Relaxed structures: Cd2AlBiO6

In Cd2AlBiO6, every Al atom was replaced by Sc, Ga or In. Each began in the structure of Cd2AlBiO6, and the atoms and the lattice relaxed within its symmetry.

Cd2AlBiO6 (R3), relaxed in PBE0+SOC (our DFT code):
{"group": "R3", "cell": {"a": 5.43, "c": 13.643}, "sites": [["Al", "3a", 0, 0, 0.4976], ["Bi", "3a", 0, 0, 0.9971], ["Cd", "3a", 0, 0, 0.2633], ["Cd", "3a", 0, 0, 0.763], ["O", "9b", 0.0056, 0.6031, 0.2373], ["O", "9b", 0.0776, 0.3565, 0.0766]]}

Cd2AlBiO6 (R3), relaxed in vdW-DF-cx (SIESTA):
{"group": "R3", "cell": {"a": 5.543, "c": 13.677}, "sites": [["Al", "3a", 0, 0, 0.4995], ["Bi", "3a", 0, 0, 0.9994], ["Cd", "3a", 0, 0, 0.2646], ["Cd", "3a", 0, 0, 0.7631], ["O", "9b", 0.0074, 0.6106, 0.2352], ["O", "9b", 0.077, 0.3682, 0.0768]]}

Cd2ScBiO6 (R3), relaxed in HSE06 (our DFT code):
{"group": "R3", "cell": {"a": 5.564, "c": 14.392}, "sites": [["Bi", "3a", 0, 0, 0.0039], ["Cd", "3a", 0, 0, 0.2276], ["Cd", "3a", 0, 0, 0.7256], ["O", "9b", 0.0121, 0.3933, 0.2637], ["O", "9b", 0.0174, 0.6221, 0.7627], ["Sc", "3a", 0, 0, 0.5009]]}

Cd2ScBiO6 (R3), relaxed in PBEsol (our DFT code):
{"group": "R3", "cell": {"a": 5.571, "c": 14.376}, "sites": [["Bi", "3a", 0, 0, 0.0034], ["Cd", "3a", 0, 0, 0.2271], ["Cd", "3a", 0, 0, 0.7247], ["O", "9b", 0.0162, 0.6244, 0.7639], ["O", "9b", 0.0171, 0.3931, 0.2634], ["Sc", "3a", 0, 0, 0.5002]]}

Cd2ScBiO6 (R3), relaxed in PBE0+SOC (our DFT code):
{"group": "R3", "cell": {"a": 5.562, "c": 14.378}, "sites": [["Bi", "3a", 0, 0, 0.0038], ["Cd", "3a", 0, 0, 0.2276], ["Cd", "3a", 0, 0, 0.7258], ["O", "9b", 0.0121, 0.3933, 0.2637], ["O", "9b", 0.0174, 0.6222, 0.7627], ["Sc", "3a", 0, 0, 0.5008]]}

Cd2GaBiO6 (R3), relaxed in HSE06 (our DFT code):
{"group": "R3", "cell": {"a": 5.489, "c": 13.928}, "sites": [["Bi", "3a", 0, 0, 0.9975], ["Cd", "3a", 0, 0, 0.2692], ["Cd", "3a", 0, 0, 0.7689], ["Ga", "3a", 0, 0, 0.4996], ["O", "9b", 0.0626, 0.7244, 0.5695], ["O", "9b", 0.0705, 0.3544, 0.073]]}

Cd2GaBiO6 (R3), relaxed in PBEsol (our DFT code):
{"group": "R3", "cell": {"a": 5.51, "c": 13.951}, "sites": [["Bi", "3a", 0, 0, 0.0015], ["Cd", "3a", 0, 0, 0.2294], ["Cd", "3a", 0, 0, 0.7294], ["Ga", "3a", 0, 0, 0.4996], ["O", "9b", 0.0049, 0.6133, 0.7654], ["O", "9b", 0.0274, 0.4028, 0.2604]]}

Cd2GaBiO6 (R3), relaxed in r2SCAN (our DFT code):
{"group": "R3", "cell": {"a": 5.511, "c": 13.908}, "sites": [["Bi", "3a", 0, 0, 0.002], ["Cd", "3a", 0, 0, 0.2312], ["Cd", "3a", 0, 0, 0.731], ["Ga", "3a", 0, 0, 0.5003], ["O", "9b", 0.0035, 0.6091, 0.7644], ["O", "9b", 0.0245, 0.4047, 0.2599]]}

Cd2GaBiO6 (R3), relaxed in PBE0+SOC (our DFT code):
{"group": "R3", "cell": {"a": 5.488, "c": 13.916}, "sites": [["Bi", "3a", 0, 0, 0.0024], ["Cd", "3a", 0, 0, 0.2311], ["Cd", "3a", 0, 0, 0.7309], ["Ga", "3a", 0, 0, 0.5002], ["O", "9b", 0.005, 0.6091, 0.7639], ["O", "9b", 0.0211, 0.4038, 0.2603]]}

Cd2InBiO6 (R3), relaxed in HSE06 (our DFT code):
{"group": "R3", "cell": {"a": 5.617, "c": 14.491}, "sites": [["Bi", "3a", 0, 0, 0.9967], ["Cd", "3a", 0, 0, 0.2768], ["Cd", "3a", 0, 0, 0.7752], ["In", "3a", 0, 0, 0.5006], ["O", "9b", 0.0542, 0.3449, 0.0678], ["O", "9b", 0.0595, 0.699, 0.57]]}

Cd2InBiO6 (R3), relaxed in PBEsol (our DFT code):
{"group": "R3", "cell": {"a": 5.637, "c": 14.481}, "sites": [["Bi", "3a", 0, 0, 0.9979], ["Cd", "3a", 0, 0, 0.278], ["Cd", "3a", 0, 0, 0.7762], ["In", "3a", 0, 0, 0.502], ["O", "9b", 0.0535, 0.3513, 0.0678], ["O", "9b", 0.0559, 0.6938, 0.5685]]}

Cd2InBiO6 (R3), relaxed in r2SCAN (our DFT code):
{"group": "R3", "cell": {"a": 5.64, "c": 14.475}, "sites": [["Bi", "3a", 0, 0, 0.0026], ["Cd", "3a", 0, 0, 0.2246], ["Cd", "3a", 0, 0, 0.7232], ["In", "3a", 0, 0, 0.4989], ["O", "9b", 0.015, 0.3881, 0.2653], ["O", "9b", 0.0273, 0.6357, 0.7641]]}

Cd2InBiO6 (R3), relaxed in PBE0+SOC (our DFT code):
{"group": "R3", "cell": {"a": 5.615, "c": 14.475}, "sites": [["Bi", "3a", 0, 0, 0.0031], ["Cd", "3a", 0, 0, 0.2249], ["Cd", "3a", 0, 0, 0.7234], ["In", "3a", 0, 0, 0.4992], ["O", "9b", 0.0117, 0.3876, 0.2655], ["O", "9b", 0.0274, 0.6345, 0.7634]]}

Cd2InBiO6 (R3), relaxed in vdW-DF-cx (SIESTA):
{"group": "R3", "cell": {"a": 5.729, "c": 14.531}, "sites": [["Bi", "3a", 0, 0, 0.9993], ["Cd", "3a", 0, 0, 0.2234], ["Cd", "3a", 0, 0, 0.7222], ["In", "3a", 0, 0, 0.4944], ["O", "9b", 0.0219, 0.7209, 0.1], ["O", "9b", 0.0267, 0.3886, 0.266]]}

Cd2GaBiO6 (R3), held on the lattice of Cd2AlBiO6, relaxed in HSE06 (our DFT code):
{"group": "R3", "cell": {"a": 5.432, "c": 13.654}, "sites": [["Bi", "3a", 0, 0, 0.9977], ["Cd", "3a", 0, 0, 0.266], ["Cd", "3a", 0, 0, 0.7656], ["Ga", "3a", 0, 0, 0.4992], ["O", "9b", 0.0622, 0.7256, 0.5704], ["O", "9b", 0.0711, 0.3544, 0.0743]]}

Cd2GaBiO6 (R3), held on the lattice of Cd2AlBiO6, relaxed in PBEsol (our DFT code):
{"group": "R3", "cell": {"a": 5.454, "c": 13.679}, "sites": [["Bi", "3a", 0, 0, 0.9989], ["Cd", "3a", 0, 0, 0.2676], ["Cd", "3a", 0, 0, 0.7673], ["Ga", "3a", 0, 0, 0.5003], ["O", "9b", 0.0585, 0.7214, 0.5689], ["O", "9b", 0.0702, 0.3606, 0.0739]]}

Cd2GaBiO6 (R3), held on the lattice of Cd2AlBiO6, relaxed in r2SCAN (our DFT code):
{"group": "R3", "cell": {"a": 5.455, "c": 13.639}, "sites": [["Bi", "3a", 0, 0, 0.0017], ["Cd", "3a", 0, 0, 0.2347], ["Cd", "3a", 0, 0, 0.7341], ["Ga", "3a", 0, 0, 0.5005], ["O", "9b", 0.002, 0.6077, 0.7634], ["O", "9b", 0.0242, 0.4053, 0.2587]]}

Cd2GaBiO6 (R3), held on the lattice of Cd2AlBiO6, relaxed in PBE0+SOC (our DFT code):
{"group": "R3", "cell": {"a": 5.43, "c": 13.643}, "sites": [["Bi", "3a", 0, 0, 0.9979], ["Cd", "3a", 0, 0, 0.2659], ["Cd", "3a", 0, 0, 0.7655], ["Ga", "3a", 0, 0, 0.4994], ["O", "9b", 0.0622, 0.7255, 0.5704], ["O", "9b", 0.071, 0.3545, 0.0742]]}
